Relaxed structures: PdCu8

In PdCu8, a fraction x of the Cu atoms was replaced by Ag. Every composition used one cell of 9 atoms with 8 of these sites, and the atoms and the lattice relaxed.

PdCu8 (I4/mmm), relaxed in N12 (VASP):
{"group": "I4/mmm", "cell": {"a": 7.697, "c": 3.642}, "sites": [["Cu", "8h", 0.1705, 0.1705, 0.5], ["Cu", "8i", 0, 0.3369, 0], ["Pd", "2a", 0, 0, 0]]}

PdCu5Ag3 (Imm2), relaxed in PBEsol (GPAW):
{"group": "Imm2", "cell": {"a": 3.651, "b": 8.159, "c": 8.229}, "sites": [["Ag", "2a", 0, 0, 0.3395], ["Ag", "4d", 0, 0.3303, 0.328], ["Cu", "2a", 0, 0, 0.6602], ["Cu", "4d", 0, 0.3306, 0.6602], ["Cu", "4d", 0, 0.3334, 0.0076], ["Pd", "2a", 0, 0, 0.0087]]}

PdCu5Ag3 (Imm2), relaxed in N12 (VASP):
{"group": "Imm2", "cell": {"a": 3.661, "b": 8.227, "c": 8.312}, "sites": [["Ag", "2a", 0, 0, 0.3396], ["Ag", "4d", 0, 0.3304, 0.3278], ["Cu", "2a", 0, 0, 0.6596], ["Cu", "4d", 0, 0.3308, 0.6594], ["Cu", "4d", 0, 0.3327, 0.0084], ["Pd", "2a", 0, 0, 0.0096]]}

PdCu3Ag5 (Imm2), relaxed in PBEsol (GPAW):
{"group": "Imm2", "cell": {"a": 3.942, "b": 8.205, "c": 8.205}, "sites": [["Ag", "2a", 0, 0, 0.6534], ["Ag", "4d", 0, 0.3275, 0.336], ["Ag", "4d", 0, 0.3345, 0.6715], ["Cu", "2a", 0, 0, 0.3351], ["Cu", "4d", 0, 0.3393, 0.9964], ["Pd", "2a", 0, 0, 0.0037]]}

PdCu3Ag5 (Imm2), relaxed in N12 (VASP):
{"group": "Imm2", "cell": {"a": 3.975, "b": 8.269, "c": 8.267}, "sites": [["Ag", "2a", 0, 0, 0.6531], ["Ag", "4d", 0, 0.3276, 0.3362], ["Ag", "4d", 0, 0.3346, 0.6717], ["Cu", "2a", 0, 0, 0.3344], ["Cu", "4d", 0, 0.3388, 0.9965], ["Pd", "2a", 0, 0, 0.0037]]}

PdCu2Ag6 (Immm), relaxed in PBEsol (GPAW):
{"group": "Immm", "cell": {"a": 3.906, "b": 8.385, "c": 8.414}, "sites": [["Ag", "4i", 0, 0, 0.3392], ["Ag", "8l", 0, 0.3312, 0.3349], ["Cu", "4g", 0, 0.3324, 0], ["Pd", "2a", 0, 0, 0]]}

PdCu2Ag6 (Immm), relaxed in N12 (VASP):
{"group": "Immm", "cell": {"a": 3.938, "b": 8.453, "c": 8.487}, "sites": [["Ag", "4i", 0, 0, 0.3391], ["Ag", "8l", 0, 0.3314, 0.335], ["Cu", "4g", 0, 0.3317, 0], ["Pd", "2a", 0, 0, 0]]}

PdAg8 (I4/mmm), relaxed in r2SCAN (VASP):
{"group": "I4/mmm", "cell": {"a": 8.648, "c": 4.092}, "sites": [["Ag", "8h", 0.1651, 0.1651, 0.5], ["Ag", "8i", 0, 0.3315, 0], ["Pd", "2a", 0, 0, 0]]}

PdAg8 (I4/mmm), relaxed in PBEsol (GPAW):
{"group": "I4/mmm", "cell": {"a": 8.541, "c": 4.042}, "sites": [["Ag", "8h", 0.1653, 0.1653, 0.5], ["Ag", "8i", 0, 0.3317, 0], ["Pd", "2a", 0, 0, 0]]}

PdAg8 (I4/mmm), relaxed in N12 (VASP):
{"group": "I4/mmm", "cell": {"a": 8.619, "c": 4.072}, "sites": [["Ag", "8h", 0.1652, 0.1652, 0.5], ["Ag", "8i", 0, 0.3315, 0], ["Pd", "2a", 0, 0, 0]]}
